Relaxed structures: KTlS

One point defect at a time was put into KTlS: Tl-on-K antisite; K-on-Tl antisite. The perfect cell has 36 atoms. Its lattice was held, and the atoms relaxed.

A neutral Tl-on-K antisite in KTlS (P21/m), 36-atom cell, relaxed in HSE06:
36
Lattice="-6.1767 9.1389 0.0289 -9.2181 0 6.9481 9.312 0 6.8614" pbc="T T T"
S -3.1 3.431 1.838
S -3.01 7.988 1.853
K -6.094 8.034 2.885
K -6.122 3.432 2.952
Tl 0.061 3.435 2.966
K -3.125 1.145 4.026
K 3.049 1.171 3.978
K -3.122 5.712 4.034
S -0.027 1.231 5.02
S -0.023 5.632 5.021
S -6.201 1.12 5.107
S -6.203 5.748 5.106
Tl -1.451 3.429 6.434
Tl 4.726 3.431 6.356
Tl -7.58 7.996 6.435
Tl -1.396 8.026 6.406
Tl -7.609 3.42 6.515
Tl -13.754 7.969 6.471
Tl -4.643 1.115 7.408
Tl 1.509 1.167 7.389
Tl 7.689 1.202 7.4
Tl -4.642 5.726 7.408
Tl 1.507 5.694 7.39
Tl -10.839 5.66 7.484
S -5.974 3.434 8.741
S 0.127 3.416 8.742
S 0.119 7.981 8.731
S -6.059 8.021 8.756
K -2.939 3.413 9.8
K -9.144 7.977 9.817
K -2.964 7.979 9.798
K -6.167 5.695 10.927
K 0.016 5.708 10.95
K 0.02 1.132 10.96
S -3.063 1.14 11.996
S -3.063 5.689 11.994

A neutral Tl-on-K antisite in KTlS (P21/m), 36-atom cell, relaxed in PBEsol:
36
Lattice="-6.0522 8.9026 0.0002 -9.0007 0 6.815 9.156 0 6.8145" pbc="T T T"
S -3.006 3.344 1.803
S -2.914 7.773 1.817
K -5.947 7.822 2.794
K -5.986 3.344 2.855
Tl 0.075 3.346 2.88
K -3.04 1.124 3.983
K 3.002 1.131 3.972
K -3.038 5.556 3.994
S -0.012 1.189 4.948
S -6.068 1.096 5.012
S -0.009 5.496 4.951
S -6.072 5.594 5.011
Tl -1.425 3.341 6.343
Tl 4.625 3.338 6.306
Tl -13.48 7.76 6.332
Tl -7.432 7.804 6.321
Tl -1.369 7.806 6.322
Tl -7.487 3.335 6.393
Tl -4.494 1.099 7.29
Tl 1.554 1.137 7.285
Tl 7.619 1.172 7.335
Tl -10.534 5.509 7.331
Tl 1.551 5.547 7.289
Tl -4.495 5.569 7.29
S -5.857 3.343 8.622
S 0.17 3.328 8.629
S -5.874 7.814 8.617
S 0.182 7.782 8.622
K -2.848 3.326 9.632
K -8.903 7.771 9.62
K -2.85 7.776 9.631
K 0.066 1.104 10.839
K -5.998 5.551 10.788
K 0.063 5.564 10.827
S -2.958 1.112 11.825
S -2.957 5.541 11.822

A neutral Tl-on-K antisite in KTlS (P21/m), 36-atom cell, relaxed in r2SCAN:
36
Lattice="-6.1484 9.0513 0.0335 -9.1813 0 6.8996 9.2638 0 6.799" pbc="T T T"
S -3.083 3.399 1.826
S -3.001 7.909 1.844
K -6.067 7.955 2.84
K -6.096 3.399 2.899
Tl 0.073 3.402 2.916
K -3.107 1.141 4.023
K 3.029 1.154 3.973
K -3.105 5.651 4.032
S -0.023 1.204 4.987
S -0.02 5.593 4.989
S -6.17 1.111 5.064
S -6.171 5.69 5.063
Tl 4.675 3.397 6.287
Tl -1.422 7.948 6.344
Tl -7.607 3.389 6.444
Tl -1.469 3.396 6.371
Tl -13.722 7.892 6.415
Tl -7.578 7.92 6.376
Tl 1.524 1.151 7.345
Tl 7.675 1.189 7.343
Tl 1.522 5.644 7.348
Tl -4.609 1.105 7.368
Tl -10.768 5.607 7.44
Tl -4.608 5.67 7.367
S -5.98 3.399 8.686
S 0.111 3.384 8.678
S -6.042 7.941 8.697
S 0.11 7.91 8.669
K -2.941 3.381 9.693
K -9.108 7.899 9.718
K -2.956 7.905 9.693
K 0.01 1.122 10.898
K -6.151 5.642 10.874
K 0.007 5.655 10.888
S -3.058 1.13 11.892
S -3.058 5.635 11.889

A neutral Tl-on-K antisite in KTlS (P21/m), 36-atom cell, relaxed in r2SCAN+SOC:
36
Lattice="-6.16 9.0258 0.0422 -9.2085 0 6.8724 9.2714 0 6.7458" pbc="T T T"
S -3.099 3.391 1.809
S -3.017 7.883 1.83
K -6.086 7.938 2.811
K -6.115 3.391 2.873
Tl 0.073 3.394 2.9
K -3.11 1.14 4.021
K 3.033 1.148 3.963
K -3.108 5.635 4.031
K -9.276 5.639 4.096
S -6.178 1.106 5.049
S -0.02 1.206 4.962
S -0.016 5.573 4.965
S -6.181 5.678 5.048
Tl 4.679 3.389 6.237
Tl -1.474 3.387 6.333
Tl -7.594 7.897 6.345
Tl -1.425 7.932 6.306
Tl -7.631 3.377 6.413
Tl -13.747 7.864 6.391
Tl -4.638 1.101 7.335
Tl 1.511 1.15 7.305
Tl 7.674 1.196 7.294
Tl 1.507 5.629 7.309
Tl -4.638 5.651 7.335
Tl -10.802 5.584 7.417
S -6.027 3.389 8.639
S 0.091 3.374 8.621
S -6.075 7.92 8.646
S 0.089 7.889 8.611
K -2.97 3.369 9.618
K -2.98 7.881 9.621
K -9.145 7.875 9.655
K -6.174 5.628 10.837
K -0.002 1.117 10.855
S -3.073 1.128 11.832
S -3.072 5.615 11.828

A neutral K-on-Tl antisite in KTlS (P21/m), 36-atom cell, relaxed in HSE06:
36
Lattice="-6.1767 9.1389 0.0289 -9.2181 0 6.9481 9.312 0 6.8614" pbc="T T T"
S -3.024 3.438 1.915
K -6.106 7.972 2.839
K -6.119 3.423 2.922
K 0.08 3.414 2.878
K -3.141 5.867 3.944
K -3.155 1.013 3.96
K 3.035 1.152 4.058
S -0.079 1.048 5.031
S -0.082 5.77 5.019
S -6.17 1.141 5.107
S -6.156 5.71 5.104
K -1.521 3.415 6.398
Tl 4.773 3.429 6.436
Tl -13.75 8.031 6.448
Tl -7.571 7.973 6.415
Tl -1.424 7.981 6.379
Tl -7.568 3.436 6.454
Tl 7.68 1.122 7.378
Tl -4.646 1.179 7.434
Tl 1.458 1.199 7.379
Tl 1.444 5.623 7.374
Tl -4.654 5.723 7.442
Tl -10.821 5.723 7.461
S 0.113 7.942 8.707
S -12.172 8.114 8.748
S -6.049 3.432 8.795
S 0.132 3.407 8.847
S -6.001 7.934 8.75
K -9.085 8.029 9.799
K -2.955 7.989 9.765
K -2.956 3.446 9.908
K 0.042 1.122 10.944
K 0.04 5.698 10.948
K -6.189 5.716 11.007
S -3.052 1.147 12.014
S -3.058 5.746 12.028

A neutral K-on-Tl antisite in KTlS (P21/m), 36-atom cell, relaxed in PBEsol:
36
Lattice="-6.0522 8.9026 0.0002 -9.0007 0 6.815 9.156 0 6.8145" pbc="T T T"
S -2.937 3.35 1.877
K -5.961 7.755 2.749
K -5.973 3.332 2.827
K 0.099 3.325 2.819
K -3.07 0.991 3.923
K -3.059 5.714 3.911
K 2.993 1.123 4.042
K -9.073 5.554 4.016
S -0.055 5.622 4.948
S -0.052 1.018 4.958
S -6.044 1.112 5.005
S -6.032 5.557 5.004
Tl -7.432 3.344 6.339
K -1.494 3.327 6.334
Tl -13.489 7.815 6.312
Tl -7.43 7.768 6.306
Tl -1.398 7.782 6.301
Tl 4.669 3.344 6.376
Tl -4.494 1.146 7.303
Tl 7.597 1.102 7.313
Tl 1.503 1.161 7.279
Tl 1.489 5.479 7.274
Tl -10.532 5.572 7.311
Tl -4.501 5.574 7.312
S -5.831 7.733 8.611
S 0.169 7.74 8.599
S -11.877 7.897 8.583
S -5.877 3.344 8.655
S 0.185 3.318 8.73
K -8.857 7.826 9.603
K -2.846 7.788 9.599
K -2.857 3.359 9.742
K 0.084 1.086 10.828
K -6.014 5.569 10.856
S -2.951 1.119 11.838
S -2.955 5.599 11.849

A neutral K-on-Tl antisite in KTlS (P21/m), 36-atom cell, relaxed in r2SCAN:
36
Lattice="-6.1484 9.0513 0.0335 -9.1813 0 6.8996 9.2638 0 6.799" pbc="T T T"
S -3.014 3.407 1.917
K 0.082 3.38 2.829
K -6.072 7.884 2.79
K -6.095 3.386 2.87
K -3.13 5.82 3.943
K -3.141 1 3.962
K 3.019 1.147 4.055
K -9.237 5.644 4.088
S -0.074 1.035 4.982
S -0.079 5.715 4.971
S -6.147 1.132 5.063
S -6.134 5.646 5.059
K -1.559 3.382 6.337
Tl -1.443 7.912 6.318
Tl -7.571 3.4 6.393
Tl 4.728 3.4 6.37
Tl -7.564 7.89 6.357
Tl -13.716 7.954 6.398
Tl 7.665 1.115 7.331
Tl 1.465 1.188 7.328
Tl 1.45 5.56 7.323
Tl -4.606 1.182 7.385
Tl -10.751 5.67 7.429
Tl -4.614 5.654 7.392
S 0.108 7.866 8.642
S -6.035 3.401 8.736
S -5.979 7.848 8.687
S -12.119 8.046 8.693
S 0.108 3.37 8.78
K -2.945 7.919 9.659
K -9.046 7.958 9.698
K -2.959 3.418 9.81
K 0.029 1.1 10.881
K -6.167 5.661 10.955
S -3.041 1.138 11.916
S -3.047 5.697 11.93

A neutral K-on-Tl antisite in KTlS (P21/m), 36-atom cell, relaxed in r2SCAN+SOC:
36
Lattice="-6.16 9.0258 0.0422 -9.2085 0 6.8724 9.2714 0 6.7458" pbc="T T T"
S -3.032 3.398 1.911
K 0.074 3.368 2.79
K -6.091 7.859 2.757
K -3.141 5.815 3.934
K -3.151 0.985 3.956
K 3.024 1.146 4.053
K -9.253 5.626 4.095
S -0.081 5.695 4.947
S -0.078 1.029 4.959
S -6.156 1.13 5.048
S -6.143 5.63 5.042
K -1.594 3.371 6.297
Tl 4.738 3.39 6.327
Tl -7.578 7.868 6.326
Tl -1.446 7.881 6.276
Tl -7.585 3.392 6.364
Tl -13.739 7.938 6.375
Tl 7.662 1.107 7.281
Tl 1.445 1.195 7.287
Tl 1.431 5.53 7.282
Tl -4.627 1.187 7.353
Tl -4.637 5.637 7.358
Tl -10.786 5.657 7.406
S -6.007 7.819 8.638
S 0.088 7.837 8.583
S -6.066 3.392 8.69
S 0.084 3.358 8.725
S -12.155 8.037 8.652
K 3.154 3.376 9.591
K -9.077 7.934 9.635
K -2.969 7.901 9.582
K -2.985 3.411 9.749
K 0.02 1.097 10.835
K -6.19 5.646 10.925
S -3.053 1.133 11.858
S -3.057 5.688 11.874
